Monoclinic Pd8Zn2P from first principles

This crystal was derived from Pd8Zn2Sb (C2/m) by replacing Sb by P.

How was it computed?
VASP relaxed the cell in r2SCAN, with PBE PAW potentials (P, Zn, Pd), a 450 eV cutoff, Gaussian smearing of 0.1 eV. A copy was also relaxed with PBEsol (VASP) and the machine-learned potential PET-OMat-S.

Computing times, on virtual CPUs of a shared Intel Xeon server
Method | k-points | One run
r2SCAN (VASP) | 8×8×6 | 7.3 min on 16 CPUs
PBEsol (VASP) | 8×8×6 | 4 min on 4 CPUs
PET-OMat-S | n/a | under 1 s on 1 CPU
One run is the wall time to compute the 11-atom cell from scratch, at fixed geometry with those k-points, plus any analysis of its bands, orbitals and charges, which differs between methods.

A machine-learned potential finds that this structure, once disturbed, distorts and gains at least 8 meV per atom. The formation energy's elemental references include orthorhombic P. The density of states is a broadened average over interpolated bands, and can be 20% or more from the value at the Fermi level itself.

What does the calculation predict?
Property | Method and value
Formation energy (eV/atom) | r2SCAN gives −0.407, PBEsol gives −0.397, PET-OMat-S gives −0.404
Volume per atom (Å³) | r2SCAN gives 14.76, PBEsol gives 14.39, PET-OMat-S gives 15.10
Bulk modulus (GPa) | PET-OMat-S gives 145
Density of states within 0.4 eV of E_F (states/eV per atom) | r2SCAN gives 0.42, PBEsol gives 0.47

It has no band gap in r2SCAN, and the states at the Fermi level are mainly Pd d.

What is known of its stability?
At 0 K, PET-OMat-S finds it unstable, with imaginary vibration at the zone centre (down to 67i cm⁻¹).

Where are the atoms?
The crystal is monoclinic (C2/m). Its primitive cell in POSCAR format:
Pd8Zn2P
1.0
7.1246 -2.1838 -0.1641
7.1246 2.1838 -0.1641
-1.8879 0 5.2601
Zn Pd P
2 8 1
Direct
0.3149 0.3149 0.3101
0.6851 0.6851 0.6899
0.1178 0.1178 0.4069
0.8822 0.8822 0.5931
0.1463 0.1463 0.9158
0.8537 0.8537 0.0842
0.3095 0.3095 0.7697
0.6905 0.6905 0.2303
0.4885 0.4885 0.2385
0.5115 0.5115 0.7615
0 0 0